Relaxed structures: La2PdO4

In La2PdO4, every Pd atom was replaced by Cu or Pt. Each began in the structure of La2PdO4, and the atoms and the lattice relaxed within its symmetry.

La2PdO4 (I4/mmm), unstable to distortion according to a learned potential, relaxed in PBEsol (Quantum ESPRESSO):
{"group": "I4/mmm", "cell": {"a": 4.042, "c": 12.448}, "sites": [["La", "4e", 0, 0, 0.3495], ["O", "4c", 0, 0.5, 0], ["O", "4d", 0, 0.5, 0.25], ["Pd", "2a", 0, 0, 0]]}

La2PdO4 (I4/mmm), unstable to distortion according to a learned potential, relaxed in SCAN (VASP):
{"group": "I4/mmm", "cell": {"a": 4.054, "c": 12.564}, "sites": [["La", "4e", 0, 0, 0.3491], ["O", "4c", 0, 0.5, 0], ["O", "4d", 0, 0.5, 0.25], ["Pd", "2a", 0, 0, 0]]}

La2PdO4 (I4/mmm), unstable to distortion according to a learned potential, relaxed in WC (SIESTA):
{"group": "I4/mmm", "cell": {"a": 4.047, "c": 12.435}, "sites": [["La", "4e", 0, 0, 0.3502], ["O", "4c", 0, 0.5, 0], ["O", "4d", 0, 0.5, 0.25], ["Pd", "2a", 0, 0, 0]]}

La2CuO4 (I4/mmm), relaxed in WC (SIESTA):
{"group": "I4/mmm", "cell": {"a": 3.978, "c": 12.446}, "sites": [["Cu", "2a", 0, 0, 0], ["La", "4e", 0, 0, 0.3529], ["O", "4c", 0, 0.5, 0], ["O", "4d", 0, 0.5, 0.25]]}

La2PtO4 (I4/mmm), unstable to distortion according to a learned potential, relaxed in PBEsol (Quantum ESPRESSO):
{"group": "I4/mmm", "cell": {"a": 4.033, "c": 12.582}, "sites": [["La", "4e", 0, 0, 0.3482], ["O", "4c", 0, 0.5, 0], ["O", "4d", 0, 0.5, 0.25], ["Pt", "2a", 0, 0, 0]]}

La2PtO4 (I4/mmm), unstable to distortion according to a learned potential, relaxed in SCAN (VASP):
{"group": "I4/mmm", "cell": {"a": 4.045, "c": 12.72}, "sites": [["La", "4e", 0, 0, 0.3476], ["O", "4c", 0, 0.5, 0], ["O", "4d", 0, 0.5, 0.25], ["Pt", "2a", 0, 0, 0]]}

La2PtO4 (I4/mmm), unstable to distortion according to a learned potential, relaxed in WC (SIESTA):
{"group": "I4/mmm", "cell": {"a": 4.046, "c": 12.545}, "sites": [["La", "4e", 0, 0, 0.3489], ["O", "4c", 0, 0.5, 0], ["O", "4d", 0, 0.5, 0.25], ["Pt", "2a", 0, 0, 0]]}

La2CuO4 (I4/mmm), held on the lattice of La2PdO4, relaxed in PBEsol (Quantum ESPRESSO):
{"group": "I4/mmm", "cell": {"a": 4.042, "c": 12.448}, "sites": [["Cu", "2a", 0, 0, 0], ["La", "4e", 0, 0, 0.3508], ["O", "4c", 0, 0.5, 0], ["O", "4d", 0, 0.5, 0.25]]}

La2CuO4 (I4/mmm), held on the lattice of La2PdO4, relaxed in WC (SIESTA):
{"group": "I4/mmm", "cell": {"a": 4.047, "c": 12.435}, "sites": [["Cu", "2a", 0, 0, 0], ["La", "4e", 0, 0, 0.352], ["O", "4c", 0, 0.5, 0], ["O", "4d", 0, 0.5, 0.25]]}
